Relaxed structures: Ba2CaS3

In Ba2CaS3, every S atom was replaced by O, Se or Te. Each began in the structure of Ba2CaS3, and the atoms and the lattice relaxed within its symmetry.

Ba2CaS3 (P-3m1), relaxed in OFR2 (VASP):
{"group": "P-3m1", "cell": {"a": 4.31, "c": 10.624}, "sites": [["Ba", "2d", "1/3", "2/3", 0.3217], ["Ca", "1a", 0, 0, 0], ["S", "1b", 0, 0, 0.5], ["S", "2d", "1/3", "2/3", 0.8563]]}

Ba2CaS3 (P-3m1), relaxed in vdW-DF-cx (SIESTA):
{"group": "P-3m1", "cell": {"a": 4.333, "c": 10.685}, "sites": [["Ba", "2d", "1/3", "2/3", 0.3215], ["Ca", "1a", 0, 0, 0], ["S", "1b", 0, 0, 0.5], ["S", "2d", "1/3", "2/3", 0.857]]}

Ba2CaO3 (P-3m1), relaxed in r2SCAN (VASP):
{"group": "P-3m1", "cell": {"a": 3.73, "c": 9.284}, "sites": [["Ba", "2d", "1/3", "2/3", 0.3207], ["Ca", "1a", 0, 0, 0], ["O", "1b", 0, 0, 0.5], ["O", "2d", "1/3", "2/3", 0.858]]}

Ba2CaO3 (P-3m1), relaxed in PBEsol (VASP):
{"group": "P-3m1", "cell": {"a": 3.699, "c": 9.198}, "sites": [["Ba", "2d", "1/3", "2/3", 0.3208], ["Ca", "1a", 0, 0, 0], ["O", "1b", 0, 0, 0.5], ["O", "2d", "1/3", "2/3", 0.8575]]}

Ba2CaO3 (P-3m1), relaxed in OFR2 (VASP):
{"group": "P-3m1", "cell": {"a": 3.697, "c": 9.203}, "sites": [["Ba", "2d", "1/3", "2/3", 0.3207], ["Ca", "1a", 0, 0, 0], ["O", "1b", 0, 0, 0.5], ["O", "2d", "1/3", "2/3", 0.8579]]}

Ba2CaO3 (P-3m1), relaxed in HSE06 (VASP):
{"group": "P-3m1", "cell": {"a": 3.728, "c": 9.255}, "sites": [["Ba", "2d", "1/3", "2/3", 0.3212], ["Ca", "1a", 0, 0, 0], ["O", "1b", 0, 0, 0.5], ["O", "2d", "1/3", "2/3", 0.8568]]}

Ba2CaSe3 (P-3m1), relaxed in PBEsol (VASP):
{"group": "P-3m1", "cell": {"a": 4.47, "c": 10.988}, "sites": [["Ba", "2d", "1/3", "2/3", 0.3221], ["Ca", "1a", 0, 0, 0], ["Se", "1b", 0, 0, 0.5], ["Se", "2d", "1/3", "2/3", 0.8555]]}

Ba2CaSe3 (P-3m1), relaxed in OFR2 (VASP):
{"group": "P-3m1", "cell": {"a": 4.468, "c": 10.989}, "sites": [["Ba", "2d", "1/3", "2/3", 0.3221], ["Ca", "1a", 0, 0, 0], ["Se", "1b", 0, 0, 0.5], ["Se", "2d", "1/3", "2/3", 0.8557]]}

Ba2CaSe3 (P-3m1), relaxed in HSE06 (VASP):
{"group": "P-3m1", "cell": {"a": 4.524, "c": 11.119}, "sites": [["Ba", "2d", "1/3", "2/3", 0.3226], ["Ca", "1a", 0, 0, 0], ["Se", "1b", 0, 0, 0.5], ["Se", "2d", "1/3", "2/3", 0.8548]]}

Ba2CaTe3 (P-3m1), relaxed in PBEsol (VASP):
{"group": "P-3m1", "cell": {"a": 4.754, "c": 11.675}, "sites": [["Ba", "2d", "1/3", "2/3", 0.3227], ["Ca", "1a", 0, 0, 0], ["Te", "1b", 0, 0, 0.5], ["Te", "2d", "1/3", "2/3", 0.8549]]}

Ba2CaTe3 (P-3m1), relaxed in OFR2 (VASP):
{"group": "P-3m1", "cell": {"a": 4.757, "c": 11.688}, "sites": [["Ba", "2d", "1/3", "2/3", 0.3228], ["Ca", "1a", 0, 0, 0], ["Te", "1b", 0, 0, 0.5], ["Te", "2d", "1/3", "2/3", 0.8548]]}

Ba2CaTe3 (P-3m1), relaxed in HSE06 (VASP):
{"group": "P-3m1", "cell": {"a": 4.819, "c": 11.836}, "sites": [["Ba", "2d", "1/3", "2/3", 0.3231], ["Ca", "1a", 0, 0, 0], ["Te", "1b", 0, 0, 0.5], ["Te", "2d", "1/3", "2/3", 0.8543]]}

Ba2CaTe3 (P-3m1), relaxed in vdW-DF-cx (SIESTA):
{"group": "P-3m1", "cell": {"a": 4.772, "c": 11.747}, "sites": [["Ba", "2d", "1/3", "2/3", 0.3228], ["Ca", "1a", 0, 0, 0], ["Te", "1b", 0, 0, 0.5], ["Te", "2d", "1/3", "2/3", 0.8548]]}

Ba2CaSe3 (P-3m1), held on the lattice of Ba2CaS3, relaxed in r2SCAN (VASP):
{"group": "P-3m1", "cell": {"a": 4.364, "c": 10.767}, "sites": [["Ba", "2d", "1/3", "2/3", 0.3212], ["Ca", "1a", 0, 0, 0], ["Se", "1b", 0, 0, 0.5], ["Se", "2d", "1/3", "2/3", 0.8575]]}

Ba2CaSe3 (P-3m1), held on the lattice of Ba2CaS3, relaxed in PBEsol (VASP):
{"group": "P-3m1", "cell": {"a": 4.307, "c": 10.616}, "sites": [["Ba", "2d", "1/3", "2/3", 0.3209], ["Ca", "1a", 0, 0, 0], ["Se", "1b", 0, 0, 0.5], ["Se", "2d", "1/3", "2/3", 0.8576]]}

Ba2CaSe3 (P-3m1), held on the lattice of Ba2CaS3, relaxed in OFR2 (VASP):
{"group": "P-3m1", "cell": {"a": 4.31, "c": 10.624}, "sites": [["Ba", "2d", "1/3", "2/3", 0.3211], ["Ca", "1a", 0, 0, 0], ["Se", "1b", 0, 0, 0.5], ["Se", "2d", "1/3", "2/3", 0.8576]]}

Ba2CaSe3 (P-3m1), held on the lattice of Ba2CaS3, relaxed in HSE06 (VASP):
{"group": "P-3m1", "cell": {"a": 4.358, "c": 10.735}, "sites": [["Ba", "2d", "1/3", "2/3", 0.3215], ["Ca", "1a", 0, 0, 0], ["Se", "1b", 0, 0, 0.5], ["Se", "2d", "1/3", "2/3", 0.8568]]}
